Crystal record: HfZrAl3 (C2)

This crystal was built from Zr2Al3 (Fdd2) by making a 4 + 4 superlattice of Zr and Hf (100) planes.

Method
The geometry is from r2SCAN (VASP, 450 eV cutoff) under symmetry constraints. Values from PBEsol (VASP), the machine-learned potential MACE-MPA-0 and BEEF-vdW (VASP) follow a separate relaxation.

Computing times, on virtual CPUs of a shared AMD EPYC server
Method | k-points | One run
r2SCAN (VASP) | 6×6×4 | 4 min on 8 CPUs
PBEsol (VASP) | 6×6×4 | 3.3 min on 4 CPUs
BEEF-vdW (VASP) | 6×6×4 | 3 min on 8 CPUs
LAK (VASP) | 6×6×4 | 17 min on 2 CPUs
MACE-MPA-0 | n/a | under 1 s on 1 CPU
One run is the wall time to compute the 20-atom cell from scratch, at fixed geometry with those k-points, plus any analysis of its bands, orbitals and charges, which differs between methods.

BEEF-vdW is a GGA with nonlocal correlation for dispersion forces, fitted with surface chemistry in mind. The density of states is a broadened average over interpolated bands, and can be 20% or more from the value at the Fermi level itself.

Structure
The crystal is monoclinic, C2 (No. 5), with a = 13.846 Å, b = 5.526 Å, c = 9.536 Å, β = 90.0°. Its sites are Al 4c (0.2500, 0.112, 0.249), 2a (0, 0.364, 0), 2b (0, 0.860, 1/2), 4c (0.1352, 0.241, 0.820), 4c (0.1343, 0.742, 0.318), 4c (0.1151, 0.991, 0.068), 4c (0.1153, 0.492, 0.569); Hf 4c (0.4467, 0.249, 0.181), 4c (0.1971, 0.500, 0.067); Zr 4c (0.0525, 0.250, 0.317), 4c (0.3028, 0.500, 0.431).

Stability
At 0 K, MACE-MPA-0 finds no imaginary vibration in a supercell of 80 atoms.

Properties
Formation energy (eV/atom): r2SCAN gives −0.530, PBEsol gives −0.477, MACE-MPA-0 gives −0.469, BEEF-vdW gives −0.480
Volume per atom (Å³): r2SCAN gives 18.24, PBEsol gives 18.03, MACE-MPA-0 gives 18.32, BEEF-vdW gives 18.45
Bulk modulus (GPa): MACE-MPA-0 gives 120
Density of states within 0.4 eV of E_F (states/eV per atom): r2SCAN gives 0.49, PBEsol gives 0.55, BEEF-vdW gives 0.55

It has no band gap in r2SCAN, and the states at the Fermi level are mainly Zr d and Hf d.